Tetragonal ThZr3N4I4 from first principles

This crystal was derived from ThNI (P4/nmm) by replacing 75% of the Th by Zr in an ordered pattern.

How was it computed?
We optimised the atoms and lattice with plane-wave rev-vdW-DF2 in VASP, keeping the symmetry. We then ran the hybrid RS-DDH (VASP) on the result. For comparison we relaxed it with the machine-learned potential SevenNet-l3i5+D3(BJ).

Computing times, on virtual CPUs of a shared Intel Xeon server
Method | k-points | One run
rev-vdW-DF2 (VASP) | 4×4×4 | 3.7 min on 6 CPUs
RS-DDH (VASP) | 2×2×2 | 5.1 min on 4 CPUs
SevenNet-l3i5+D3(BJ) | n/a | 1 s on 1 CPU
One run is the wall time to compute the 12-atom cell from scratch, at fixed geometry with those k-points, plus any analysis of its bands, orbitals and charges, which differs between methods. One run of RS-DDH (VASP) leaves out the run for its permittivity.

A machine-learned potential finds that this structure, once disturbed, distorts and gains at least 32 meV per atom. Spin-orbit coupling is left out of the properties listed below, though the crystal holds I and Th. The formation energy's elemental references include the I2 molecule. RS-DDH is a range-separated dielectric-dependent hybrid on PBE, with a quarter of exact exchange within the Thomas-Fermi range and a share 1/ε∞ beyond it. By the cell's electronic permittivity in PBEsol, 1/ε∞ is 13.4%.

Where are the atoms?
{"space_group": "I4mm (No. 107)", "abc_angstrom": [5.479, 5.479, 18.489], "angles": [90, 90, 90], "sites": [["N", "8c", 0.2541, 0.2541, 0.2531], ["I", "4b", 0, 0.5, 0.084], ["I", "2a", 0, 0, 0.4108], ["I", "2a", 0, 0, 0.9117], ["Zr", "4b", 0, 0.5, 0.304], ["Zr", "2a", 0, 0, 0.7029], ["Th", "2a", 0, 0, 0.1865]]}

What is known of its stability?
At 0 K, SevenNet-l3i5+D3(BJ) finds it unstable, with imaginary vibration in a supercell of 48 atoms (down to 42i cm⁻¹).

What does the calculation predict?
Property | rev-vdW-DF2 | RS-DDH | SevenNet-l3i5+D3(BJ)
Band gap (eV) | 1.71 | 2.76 | n/a
Formation energy (eV/atom) | −1.707 | n/a | −1.660
Volume per atom (Å³) | 23.13 | n/a | 22.88
Bulk modulus (GPa) | n/a | n/a | 38

In rev-vdW-DF2 the gap is indirect; the valence edge is mainly I p and N p; the conduction edge is mainly Zr d.